Relaxed structures: ZrWN2

In ZrWN2, every Zr atom was replaced by V or Ru. Each began in the structure of ZrWN2, and the atoms and the lattice relaxed within its symmetry.

ZrWN2 (R-3m), unstable to distortion according to a learned potential, relaxed in PBEsol (Quantum ESPRESSO):
{"group": "R-3m", "cell": {"a": 3.151, "c": 15.012}, "sites": [["N", "6c", 0, 0, 0.2464], ["W", "3b", 0, 0, 0.5], ["Zr", "3a", 0, 0, 0]]}

VWN2 (R-3m), unstable to distortion according to a learned potential, relaxed in PBEsol (Quantum ESPRESSO) (doubtful):
{"group": "R-3m", "cell": {"a": 2.926, "c": 14.973}, "sites": [["N", "6c", 0, 0, 0.2556], ["V", "3a", 0, 0, 0], ["W", "3b", 0, 0, 0.5]]}

VWN2 (R-3m), held on the lattice of ZrWN2, spin-polarized, relaxed in PBEsol (Quantum ESPRESSO):
{"group": "R-3m", "cell": {"a": 3.151, "c": 15.012}, "sites": [["N", "6c", 0, 0, 0.252], ["V", "3a", 0, 0, 0], ["W", "3b", 0, 0, 0.5]]}
